Relaxed structures: Nb

Films of Nb with (10-10) faces were cut to different thicknesses. Each has the bulk's composition, and bare surfaces. The in-plane lattice was held at the bulk's, and all atoms relaxed.

Nb (P63/mmc), relaxed in r2SCAN+rVV10:
{"group": "P6_3/mmc", "cell": {"a": 5.461, "c": 8.635}, "sites": [["Nb", "2a", 0, 0, 0], ["Nb", "4f", "1/3", "2/3", 0.062], ["Nb", "6h", 0.1708, 0.3416, 0.75]]}

The (10-10) surface of Nb (P63/mmc), 4.7 Å film, relaxed in r2SCAN:
12
Lattice="5.4751 0 0 0 8.6571 0 0 0 16.2162" pbc="T T F"
Nb 2.738 2.164 6.693
Nb 1.295 6.493 6.896
Nb 4.18 6.493 6.896
Nb 0 0.713 7.065
Nb 0 3.615 7.065
Nb 2.738 0 8.108
Nb 2.738 4.329 8.108
Nb 0 5.042 9.151
Nb 0 7.944 9.151
Nb 1.295 2.164 9.32
Nb 4.18 2.164 9.32
Nb 2.738 6.493 9.523

The (10-10) surface of Nb (P63/mmc), 4.7 Å film, relaxed in PBEsol:
12
Lattice="5.4275 0 0 0 8.5854 0 0 0 16.2162" pbc="T T F"
Nb 2.714 2.146 6.704
Nb 1.292 6.439 6.908
Nb 4.136 6.439 6.908
Nb 0 0.711 7.07
Nb 0 3.582 7.07
Nb 2.714 0 8.108
Nb 2.714 4.293 8.108
Nb 0 5.004 9.146
Nb 0 7.874 9.146
Nb 1.292 2.146 9.309
Nb 4.136 2.146 9.309
Nb 2.714 6.439 9.512

The (10-10) surface of Nb (P63/mmc), 4.7 Å film, relaxed in r2SCAN+rVV10:
12
Lattice="5.4607 0 0 0 8.6349 0 0 0 16.2162" pbc="T T F"
Nb 2.73 2.159 6.678
Nb 1.291 6.476 6.901
Nb 4.169 6.476 6.901
Nb 0 0.715 7.054
Nb 0 3.603 7.054
Nb 2.73 0 8.108
Nb 2.73 4.317 8.108
Nb 0 5.032 9.162
Nb 0 7.92 9.162
Nb 1.291 2.159 9.316
Nb 4.169 2.159 9.316
Nb 2.73 6.476 9.538

The (10-10) surface of Nb (P63/mmc), 9.4 Å film, relaxed in r2SCAN:
24
Lattice="5.4751 0 0 0 8.6571 0 0 0 20.9199" pbc="T T F"
Nb 2.738 2.164 6.454
Nb 0 0.708 6.896
Nb 0 3.62 6.896
Nb 1.215 6.493 7.186
Nb 4.26 6.493 7.186
Nb 2.738 0.017 8.013
Nb 2.738 4.312 8.013
Nb 1.371 2.164 9.063
Nb 4.104 2.164 9.063
Nb 2.738 6.493 9.57
Nb 0 4.826 9.655
Nb 0 8.159 9.655
Nb 2.738 0.498 11.265
Nb 0 2.164 11.35
Nb 2.738 3.831 11.265
Nb 1.366 6.493 11.857
Nb 4.109 6.493 11.857
Nb 0 4.346 12.907
Nb 0 8.64 12.907
Nb 1.523 2.164 13.734
Nb 3.953 2.164 13.734
Nb 2.738 5.037 14.024
Nb 2.738 7.949 14.024
Nb 0 6.493 14.466

The (10-10) surface of Nb (P63/mmc), 9.4 Å film, relaxed in PBEsol:
24
Lattice="5.4275 0 0 0 8.5854 0 0 0 20.9199" pbc="T T F"
Nb 2.714 2.146 6.499
Nb 0 0.691 6.946
Nb 0 3.602 6.946
Nb 1.21 6.439 7.214
Nb 4.218 6.439 7.214
Nb 2.714 0.02 8.031
Nb 2.714 4.273 8.031
Nb 1.36 2.146 9.089
Nb 4.068 2.146 9.089
Nb 2.714 6.439 9.574
Nb 0 4.793 9.659
Nb 0 8.086 9.659
Nb 2.714 0.5 11.261
Nb 0 2.146 11.346
Nb 2.714 3.793 11.261
Nb 1.354 6.439 11.831
Nb 4.073 6.439 11.831
Nb 0 4.312 12.889
Nb 0 8.566 12.889
Nb 1.504 2.146 13.706
Nb 3.923 2.146 13.706
Nb 2.714 4.984 13.974
Nb 2.714 7.894 13.974
Nb 0 6.439 14.421

The (10-10) surface of Nb (P63/mmc), 9.4 Å film, relaxed in r2SCAN+rVV10:
24
Lattice="5.4607 0 0 0 8.6349 0 0 0 20.9199" pbc="T T F"
Nb 2.73 2.159 6.455
Nb 0 0.704 6.897
Nb 0 3.613 6.897
Nb 1.212 6.476 7.189
Nb 4.248 6.476 7.189
Nb 2.73 0.015 8.017
Nb 2.73 4.303 8.017
Nb 1.368 2.159 9.063
Nb 4.093 2.159 9.063
Nb 2.73 6.476 9.576
Nb 0 4.815 9.658
Nb 0 8.137 9.658
Nb 2.73 0.498 11.262
Nb 0 2.159 11.344
Nb 2.73 3.82 11.262
Nb 1.362 6.476 11.857
Nb 4.098 6.476 11.857
Nb 0 4.332 12.903
Nb 0 8.62 12.903
Nb 1.518 2.159 13.731
Nb 3.943 2.159 13.731
Nb 2.73 5.022 14.023
Nb 2.73 7.931 14.023
Nb 0 6.476 14.465

The (10-10) surface of Nb (P63/mmc), 14.1 Å film, relaxed in r2SCAN:
36
Lattice="5.4751 0 0 0 8.6571 0 0 0 25.6236" pbc="T T F"
Nb 2.738 2.164 6.423
Nb 0 0.69 6.857
Nb 0 3.639 6.857
Nb 1.218 6.493 7.154
Nb 4.257 6.493 7.154
Nb 2.738 4.342 8.006
Nb 2.738 8.644 8.006
Nb 1.374 2.164 8.994
Nb 4.101 2.164 8.994
Nb 0 4.868 9.631
Nb 2.738 6.493 9.627
Nb 0 8.117 9.631
Nb 2.738 0.505 11.221
Nb 0 2.164 11.237
Nb 2.738 3.823 11.221
Nb 1.409 6.493 11.991
Nb 4.066 6.493 11.991
Nb 0 0 12.812
Nb 0 4.329 12.812
Nb 1.409 2.164 13.633
Nb 4.066 2.164 13.633
Nb 2.738 4.834 14.402
Nb 0 6.493 14.387
Nb 2.738 8.152 14.402
Nb 0 0.54 15.992
Nb 2.738 2.164 15.996
Nb 0 3.789 15.992
Nb 1.374 6.493 16.63
Nb 4.101 6.493 16.63
Nb 2.738 0.013 17.618
Nb 2.738 4.316 17.618
Nb 1.218 2.164 18.47
Nb 4.257 2.164 18.47
Nb 0 5.018 18.767
Nb 0 7.967 18.767
Nb 2.738 6.493 19.201

The (10-10) surface of Nb (P63/mmc), 14.1 Å film, relaxed in PBEsol:
36
Lattice="5.4275 0 0 0 8.5854 0 0 0 25.6236" pbc="T T F"
Nb 2.714 2.146 6.491
Nb 0 0.675 6.917
Nb 0 3.617 6.917
Nb 1.214 6.439 7.205
Nb 4.214 6.439 7.205
Nb 2.714 4.304 8.052
Nb 2.714 8.574 8.052
Nb 1.361 2.146 9.034
Nb 4.067 2.146 9.034
Nb 0 4.834 9.659
Nb 2.714 6.439 9.652
Nb 0 8.044 9.659
Nb 2.714 0.501 11.238
Nb 0 2.146 11.25
Nb 2.714 3.792 11.238
Nb 1.397 6.439 11.993
Nb 4.031 6.439 11.993
Nb 0 0 12.812
Nb 0 4.293 12.812
Nb 1.397 2.146 13.63
Nb 4.031 2.146 13.63
Nb 2.714 4.793 14.386
Nb 0 6.439 14.374
Nb 2.714 8.085 14.386
Nb 0 0.541 15.964
Nb 2.714 2.146 15.972
Nb 0 3.752 15.964
Nb 1.361 6.439 16.59
Nb 4.067 6.439 16.59
Nb 2.714 0.011 17.571
Nb 2.714 4.281 17.571
Nb 1.214 2.146 18.419
Nb 4.214 2.146 18.419
Nb 0 4.968 18.706
Nb 0 7.91 18.706
Nb 2.714 6.439 19.133

The (10-10) surface of Nb (P63/mmc), 14.1 Å film, relaxed in r2SCAN+rVV10:
36
Lattice="5.4607 0 0 0 8.6349 0 0 0 25.6236" pbc="T T F"
Nb 2.73 2.159 6.431
Nb 0 0.687 6.864
Nb 0 3.63 6.864
Nb 1.216 6.476 7.162
Nb 4.245 6.476 7.162
Nb 2.73 4.332 8.018
Nb 2.73 8.621 8.018
Nb 1.37 2.159 9.001
Nb 4.09 2.159 9.001
Nb 0 4.857 9.64
Nb 2.73 6.476 9.637
Nb 0 8.096 9.64
Nb 2.73 0.504 11.227
Nb 0 2.159 11.239
Nb 2.73 3.813 11.227
Nb 1.405 6.476 11.993
Nb 4.056 6.476 11.993
Nb 0 0 12.812
Nb 0 4.317 12.812
Nb 1.405 2.159 13.631
Nb 4.056 2.159 13.631
Nb 2.73 4.822 14.397
Nb 0 6.476 14.385
Nb 2.73 8.13 14.397
Nb 0 0.539 15.983
Nb 2.73 2.159 15.987
Nb 0 3.778 15.983
Nb 1.37 6.476 16.622
Nb 4.09 6.476 16.622
Nb 2.73 0.014 17.606
Nb 2.73 4.303 17.606
Nb 1.216 2.159 18.462
Nb 4.245 2.159 18.462
Nb 0 5.005 18.759
Nb 0 7.948 18.759
Nb 2.73 6.476 19.193
